Monoclinic YFe3Ga4O12 from first principles

The starting structure is that of DyAl3B4O12 (R32), with Al replaced by Fe, Dy replaced by Y, and B replaced by Ga.

VASP relaxed the atoms and the lattice in PBE+U, with PBE PAW potentials (O, Fe_pv, Ga_d, Y_sv), a 520 eV cutoff, Gaussian smearing of 0.05 eV, U = 5.3 eV on Fe d and 4×4×4 k-points along the computed cell's own vectors. r2SCAN was run once at that geometry, with no U, from the same starting spins. The spins are collinear and spin–orbit coupling is left out, so no moment has an orbital part. An atom's moment is the part within a sphere round it, so the atoms' moments needn't add up to the cell's. In a test, such moments on V to Ni lay typically 0.2 to 0.4 μB from measured ordered moments. In a test, a search of spin orders like the one below ended with antiparallel spins for three in four known antiferromagnets, and with parallel ones for seven in eight ferromagnets.

Computing times, on virtual CPUs of a shared server
Method | k-points | Work | Runs | Total CPU time
PBE+U (VASP) | 4×4×4 | 1 cell of 20 atoms, relaxed | 19 | 6.1 h
r2SCAN (VASP) | 4×4×4 | 1 cell of 20 atoms, fixed geometry | 1 | 57 min
A total includes any relaxation, mostly from another method's geometry, and further runs for band edges, spin states, other properties or references, whose cells and meshes can differ.

A machine-learned potential finds that the relaxed structure, once disturbed, distorts and gains about 112 meV per atom or more. The PBE+U formation energy is against the pure elements, each relaxed by the same method but with no U on Fe. It includes the fitted corrections of Wang et al. (2021) that the Materials Project uses: −0.687 eV for each O and −2.256 eV for each Fe. In a test on known compounds, such values lay typically 0.05 eV per atom from measured enthalpies, and over 0.18 in one case of ten. It doesn't show whether the crystal is stable against other compounds.

The crystal is monoclinic, C2 (No. 5), with a = 7.407 Å, b = 11.284 Å, c = 6.621 Å, β = 115.0°. These and the sites are of the conventional cell, and the computed one has 20 atoms.

Element | Site | Position | Spin moment in PBE+U (μB) | Spin moment in r2SCAN (μB)
O | 4c | 0.1849, 0.2903, 0.7503 | 0.08 | 0.10
O | 4c | 0.2369, 0.0431, 0.5034 | −0.06 | −0.08
O | 4c | 0.4335, 0.1556, 0.1826 | 0.06 | 0.07
O | 4c | 0.3974, 0.4402, 0.1600 | 0.01 | 0.02
O | 2a | 0, 0.1791, 0 | 0.16 | 0.20
O | 4c | 0.2848, 0.3150, 0.4002 | 0.00 | 0.00
O | 2a | 0, 0.4055, 0 | 0.14 | 0.18
Fe | 4c | 0.2267, 0.2915, 0.0726 | 4.33 | 4.17
Fe | 2b | 0, 0.9461, 1/2 | −4.32 | −4.15
Ga | 4c | 0.2997, 0.1981, 0.5969 | 0.00 | 0.00
Ga | 2a | 0, 0.5611, 0 | 0.03 | 0.04
Ga | 2a | 0, 0.0213, 0 | 0.02 | 0.02
Y | 2b | 0, 0.4192, 1/2 | 0.01 | 0.01

Property | Method and value
Net spin moment of the 20-atom cell | PBE+U gives 5.00 μB, r2SCAN gives 5.00 μB
Formation energy | PBE+U gives −2.111 eV/atom
Volume | PBE+U gives 12.54 Å³ per atom

In PBE+U the state given has antiparallel spins that don't cancel, and a gap at the computed k-points. Its spins started with sizes of 5 μB on Fe. The crystal was first relaxed from a start with parallel spins, and one other pattern of signs was then tried at that geometry. That lay 25 meV per atom of Fe below the first state, so it was relaxed in its turn and is the one given. The first had parallel spins, with a net moment of 15.00 μB for this cell. An order that wasn't tried may lie lower. The relaxation kept the symmetry of the atoms and their starting spins. Any distortions of under 0.02 Å were then averaged out. The crystal started in the space group R32 and ended in C2. That change may belong to this one state at 0 K, and need not be seen in a sample.